Crystal record: AuCuSnTe3 (P21/m)

This crystal was modelled from AgCuSnTe3 (P21/m) by replacing Ag by Au.

How was it computed?
The geometry is from PBEsol (VASP, 520 eV cutoff) under symmetry constraints. Single-point runs followed with the hybrid HSE06 (VASP). Values from the machine-learned potential PET-OMAD-S and SOGGA (VASP) follow a separate relaxation.

Computing times, on virtual CPUs of a shared AMD EPYC server
Method | k-points | One run
PBEsol (VASP) | 4×7×4 | 2.8 min on 8 CPUs
SOGGA (VASP) | 4×7×4 | 2.8 min on 8 CPUs
HSE06 (VASP) | 4×8×4 | 83 min on 16 CPUs
PET-OMAD-S | n/a | under 1 s on 1 CPU
One run is the wall time to compute the 12-atom cell from scratch, at fixed geometry with those k-points, plus any analysis of its bands, orbitals and charges, which differs between methods. HSE06 (VASP) takes its exact exchange from every second k-point along each axis.

HSE06 tends to make a metal's bands too wide and its moments too large, so a GGA is often nearer to measurement. SOGGA is a GGA for solids, which keeps the gradient expansion to second order. The density of states is a broadened average over interpolated bands, and can be 20% or more from the value at the Fermi level itself.

Where are the atoms?
The crystal is monoclinic (P21/m). Its primitive cell in extended XYZ format, in Å:
12
Lattice="8.1822 0 -0.257 0 -4.2867 0 0.5436 0 -8.6285" pbc="T T T"
Cu 5.268 -3.215 -8.649
Cu 3.458 -1.072 -0.236
Au 1.368 -3.215 -2.953
Au 7.358 -1.072 -5.932
Sn 5.447 -3.215 -2.804
Sn 3.279 -1.072 -6.082
Te 1.099 -3.215 -5.686
Te 7.626 -1.072 -3.199
Te 2.007 -3.215 -0.25
Te 6.719 -1.072 -8.636
Te 5.402 -3.215 -5.858
Te 3.324 -1.072 -3.027

What does the calculation predict?
Formation energy (eV/atom): PBEsol gives −0.093, PET-OMAD-S gives −0.083, SOGGA gives −0.097
Volume per atom (Å³): PBEsol gives 25.17, PET-OMAD-S gives 25.13, SOGGA gives 24.64
Bulk modulus (GPa): PET-OMAD-S gives 47
Density of states within 0.4 eV of E_F (states/eV per atom): PBEsol gives 0.46, HSE06 gives 0.36, SOGGA gives 0.45

It has no band gap in PBEsol. It has none in HSE06 either.

What is known of its stability?
At 0 K, PET-OMAD-S finds no imaginary vibration in a supercell of 24 atoms.